Relaxed structures: Hf3TiN2

One point defect at a time was put into Hf3TiN2: N vacancy (next to 4 Hf and 2 Ti); Hf vacancy (site 1 of 2). The perfect cell has 24 atoms. Its lattice was held, and the atoms relaxed.

Hf3TiN2 (Amm2), relaxed in r2SCAN (VASP):
{"group": "Amm2", "cell": {"a": 3.193, "b": 7.513, "c": 7.272}, "sites": [["Hf", "2a", 0, 0, 0.2976], ["Hf", "4e", 0.5, 0.2064, 0.9992], ["N", "2a", 0, 0, 0.9925], ["N", "2b", 0.5, 0, 0.5109], ["Ti", "2a", 0, 0, 0.7006]]}

A neutral N vacancy (next to 4 Hf and 2 Ti) in Hf3TiN2 (Amm2), 24-atom cell, relaxed in r2SCAN (VASP):
{"group": "Imm2", "cell": {"a": 7.513, "b": 12.773, "c": 7.272}, "sites": [["Hf", "4c", 0.2033, 0, 0.0027], ["Hf", "4c", 0.2105, 0.5, 0.9995], ["Hf", "4d", 0, 0.1298, 0.7047], ["Hf", "4d", 0, 0.3756, 0.7025], ["Hf", "8e", 0.207, 0.2512, 0.0008], ["N", "2b", 0, 0.5, 0.488], ["N", "4d", 0, 0.1252, 0.0074], ["N", "4d", 0, 0.2544, 0.4908], ["N", "4d", 0, 0.3767, 0.0078], ["Ti", "4d", 0, 0.1334, 0.2956], ["Ti", "4d", 0, 0.3747, 0.2996]]}

A neutral N vacancy (next to 4 Hf and 2 Ti) in Hf3TiN2 (Amm2), 24-atom cell, relaxed in PBEsol (VASP):
{"group": "Imm2", "cell": {"a": 7.485, "b": 12.688, "c": 7.219}, "sites": [["Hf", "4c", 0.2037, 0.5, 0.9976], ["Hf", "4c", 0.2098, 0, 0.9996], ["Hf", "4d", 0, 0.1245, 0.2974], ["Hf", "4d", 0, 0.3711, 0.2951], ["Hf", "8e", 0.2073, 0.249, 0.9991], ["N", "2a", 0, 0, 0.5123], ["N", "4d", 0, 0.1236, 0.9917], ["N", "4d", 0, 0.2464, 0.51], ["N", "4d", 0, 0.3745, 0.9921], ["Ti", "4d", 0, 0.1252, 0.7008], ["Ti", "4d", 0, 0.3673, 0.7053]]}

A neutral Hf vacancy (site 1 of 2) in Hf3TiN2 (Amm2), 24-atom cell, relaxed in r2SCAN (VASP):
{"group": "Imm2", "cell": {"a": 7.513, "b": 12.773, "c": 7.272}, "sites": [["Hf", "2b", 0, 0.5, 0.7098], ["Hf", "4d", 0, 0.2539, 0.6984], ["Hf", "8e", 0.2051, 0.1206, 0.9982], ["Hf", "8e", 0.2092, 0.3739, 0.0068], ["N", "2a", 0, 0, 0.0128], ["N", "2b", 0, 0.5, 0.0182], ["N", "4d", 0, 0.1275, 0.4861], ["N", "4d", 0, 0.2468, 0.0018], ["N", "4d", 0, 0.3761, 0.4943], ["Ti", "2a", 0, 0, 0.3203], ["Ti", "2b", 0, 0.5, 0.3045], ["Ti", "4d", 0, 0.2578, 0.2964]]}

A neutral Hf vacancy (site 1 of 2) in Hf3TiN2 (Amm2), 24-atom cell, relaxed in PBEsol (VASP):
{"group": "Imm2", "cell": {"a": 7.485, "b": 12.688, "c": 7.219}, "sites": [["Hf", "2a", 0, 0, 0.2908], ["Hf", "4d", 0, 0.2466, 0.3007], ["Hf", "8e", 0.2046, 0.379, 0.002], ["Hf", "8e", 0.2095, 0.1257, 0.9925], ["N", "2a", 0, 0, 0.9821], ["N", "2b", 0, 0.5, 0.9875], ["N", "4d", 0, 0.1241, 0.507], ["N", "4d", 0, 0.252, 0.9967], ["N", "4d", 0, 0.373, 0.5136], ["Ti", "2a", 0, 0, 0.6961], ["Ti", "2b", 0, 0.5, 0.6818], ["Ti", "4d", 0, 0.2428, 0.7038]]}
